Orthorhombic CaAuGe2 from first principles

This crystal was derived from SrAuGe2 (Cmcm) by replacing Sr by Ca.

Method
Structure relaxed by r2SCAN in the program VASP. Relaxed separately: PBEsol (VASP) and the machine-learned potential PET-MAD-S 1.6.

Computing times, on virtual CPUs of a shared Intel Xeon server
Method | k-points | One run
r2SCAN (VASP) | 9×9×9 | not given
r2SCAN (GPAW) | 9×9×9 | 11 min on 8 CPUs
PBEsol (VASP) | 9×9×9 | not given
TASK (VASP) | 9×9×9 | not given
PET-MAD-S 1.6 | n/a | under 1 s on 1 CPU
One run is the wall time to compute the 8-atom cell from scratch, at fixed geometry with those k-points, plus any analysis of its bands, orbitals and charges, which differs between methods.

A machine-learned potential finds that this structure, once disturbed, distorts and gains at least 13 meV per atom. The density of states is a broadened average over interpolated bands, and can be 20% or more from the value at the Fermi level itself.

Structure
The crystal is orthorhombic (Cmcm). Its primitive cell in JSON:
{"lattice_angstrom": [[0.0, 0.0, -4.08], [-4.4251, 0.0, 0.0], [-2.2125, 9.4857, 0.0]], "species": ["Ge", "Ge", "Ge", "Ge", "Ca", "Ca", "Au", "Au"], "fractional": [[0.75, 0.5357, 0.9286], [0.25, 0.4643, 0.0714], [0.75, 0.2447, 0.5107], [0.25, 0.7553, 0.4893], [0.75, 0.899, 0.2019], [0.25, 0.101, 0.7981], [0.75, 0.6659, 0.6681], [0.25, 0.3341, 0.3319]]}

Stability
At 0 K, PET-MAD-S 1.6 finds it unstable, with imaginary vibration at the zone centre (down to 57i cm⁻¹).

Properties
Property | r2SCAN | PBEsol | PET-MAD-S 1.6
Formation energy (eV/atom) | −0.492 | −0.507 | −0.480
Volume per atom (Å³) | 21.41 | 20.98 | 21.52
Density of states at E_F (states/eV per atom) | 0.26 | 0.36 | n/a

It has no band gap in r2SCAN.